Crystal record: MgZnInAl3O8 (Cm)

MgZnInAl3O8 was built from Mg2InAl3O8 (Cm; itself made from InGaZnO4 by substitution) by replacing 50% of the Mg by Zn in an ordered pattern.

Method
PBE: plane-wave DFT, gave the structure
HSE06+D3(BJ)-ATM: hybrid DFT, at the PBE geometry
MACE-MPA-0: machine-learned potential, relaxed for itself

Computing times, on virtual CPUs of a shared Intel Xeon (Granite Rapids) server
Method | k-points | One run
PBE | 8×5×8 | 2.9 min on 1 CPU
r2SCAN | 8×5×8 | 2.6 min on 1 CPU
HSE06+D3(BJ)-ATM | 5×3×5 | 5.5 min on 2 CPUs
MACE-MPA-0 | n/a | under 1 s on 1 CPU
One run is the wall time to compute the 14-atom cell from scratch, at fixed geometry with those k-points, plus any analysis of its bands, orbitals and charges, which differs between methods.

Properties
Property | Method and value
Band gap (eV) | PBE gives 2.59, HSE06+D3(BJ)-ATM gives 4.23
Formation energy (eV/atom) | PBE gives −2.405, MACE-MPA-0 gives −2.580
Volume per atom (Å³) | PBE gives 10.76, MACE-MPA-0 gives 10.76
Bulk modulus (GPa) | MACE-MPA-0 gives 172
Harmonic-mean electron mass (m_e) | PBE gives 0.306

In PBE the gap is indirect; the valence edge is mainly O p.

Stability
At 0 K, MACE-MPA-0 finds no imaginary vibration in a supercell of 28 atoms.

Structure
The crystal is monoclinic (Cm). Its primitive cell in POSCAR format:
MgZnInAl3O8
1.0
0 3.1928 0
0.6407 0 -5.5059
-8.571 -1.5964 0.0162
O Zn Mg Al In
8 1 1 3 1
Direct
0.5516 0.877 0.1031
0.9338 0.6776 0.8676
0.8193 0.942 0.6386
0.7083 0.5661 0.4165
0.0535 0.3195 0.107
0.4338 0.1206 0.8677
0.3239 0.4411 0.6477
0.2099 0.0695 0.4198
0.6675 0.8892 0.335
0.1706 0.3841 0.3413
0.8206 0.613 0.6413
0.993 0.9997 0.9859
0.3216 0.1033 0.6433
0.4926 0.4974 0.9852